Relaxed structures: TaMo3S5Te3

Biaxial strain was applied to TaMo3S5Te3 in the (001) plane. Positive strain is tensile. Indices refer to the conventional cell of the ordered crystal (Pm). The atoms and the rest of the lattice relaxed, so that the only stress is the imposed one.

TaMo3S5Te3 (Pm), -1.2% biaxial strain in the (001) plane, relaxed in PBE+D3(BJ) (VASP):
{"group": "Pm", "cell": {"a": 5.665, "b": 3.176, "c": 13.111, "beta": 90.32}, "sites": [["Mo", "1a", 0.8352, 0, 0.2485], ["Mo", "1b", 0.3358, 0.5, 0.2491], ["Mo", "1b", 0.6679, 0.5, 0.7452], ["S", "1a", 0.1661, 0, 0.1312], ["S", "1a", 0.167, 0, 0.3662], ["S", "1a", 0.8262, 0, 0.6289], ["S", "1b", 0.6653, 0.5, 0.1312], ["S", "1b", 0.6704, 0.5, 0.3668], ["Ta", "1a", 0.1541, 0, 0.7448], ["Te", "1a", 0.8326, 0, 0.8993], ["Te", "1b", 0.3369, 0.5, 0.8998], ["Te", "1b", 0.3426, 0.5, 0.5891]]}

TaMo3S5Te3 (Pm), -2.4% biaxial strain in the (001) plane, relaxed in PBE+D3(BJ) (VASP):
{"group": "Pm", "cell": {"a": 5.596, "b": 3.137, "c": 13.179, "beta": 90.35}, "sites": [["Mo", "1a", 0.8355, 0, 0.2483], ["Mo", "1b", 0.3361, 0.5, 0.2489], ["Mo", "1b", 0.6652, 0.5, 0.7451], ["S", "1a", 0.1661, 0, 0.1307], ["S", "1a", 0.1674, 0, 0.3664], ["S", "1a", 0.8264, 0, 0.6288], ["S", "1b", 0.6655, 0.5, 0.1306], ["S", "1b", 0.6708, 0.5, 0.367], ["Ta", "1a", 0.1555, 0, 0.7452], ["Te", "1a", 0.8326, 0, 0.8995], ["Te", "1b", 0.3368, 0.5, 0.9014], ["Te", "1b", 0.3421, 0.5, 0.5881]]}

TaMo3S5Te3 (Pm), -3.6% biaxial strain in the (001) plane, relaxed in PBE+D3(BJ) (VASP):
{"group": "Pm", "cell": {"a": 5.527, "b": 3.099, "c": 13.252, "beta": 90.33}, "sites": [["Mo", "1a", 0.8359, 0, 0.2482], ["Mo", "1b", 0.3366, 0.5, 0.2488], ["Mo", "1b", 0.6632, 0.5, 0.7451], ["S", "1a", 0.1665, 0, 0.1303], ["S", "1a", 0.1677, 0, 0.3666], ["S", "1a", 0.8267, 0, 0.6285], ["S", "1b", 0.6661, 0.5, 0.1301], ["S", "1b", 0.6711, 0.5, 0.3672], ["Ta", "1a", 0.1563, 0, 0.7455], ["Te", "1a", 0.832, 0, 0.8997], ["Te", "1b", 0.3362, 0.5, 0.9028], ["Te", "1b", 0.3416, 0.5, 0.5872]]}

TaMo3S5Te3 (Pm), -3.6% biaxial strain in the (001) plane, other dimensions held, relaxed in PBE+D3(BJ) (VASP):
{"group": "Pm", "cell": {"a": 5.527, "b": 3.099, "c": 13.04, "beta": 90.3}, "sites": [["Mo", "1a", 0.8356, 0, 0.2486], ["Mo", "1b", 0.3364, 0.5, 0.2493], ["Mo", "1b", 0.6644, 0.5, 0.7444], ["S", "1a", 0.1663, 0, 0.1291], ["S", "1a", 0.1668, 0, 0.3687], ["S", "1a", 0.827, 0, 0.6257], ["S", "1b", 0.6658, 0.5, 0.1289], ["S", "1b", 0.6711, 0.5, 0.3695], ["Ta", "1a", 0.1557, 0, 0.7449], ["Te", "1a", 0.8322, 0, 0.9015], ["Te", "1b", 0.3366, 0.5, 0.9041], ["Te", "1b", 0.342, 0.5, 0.5852]]}
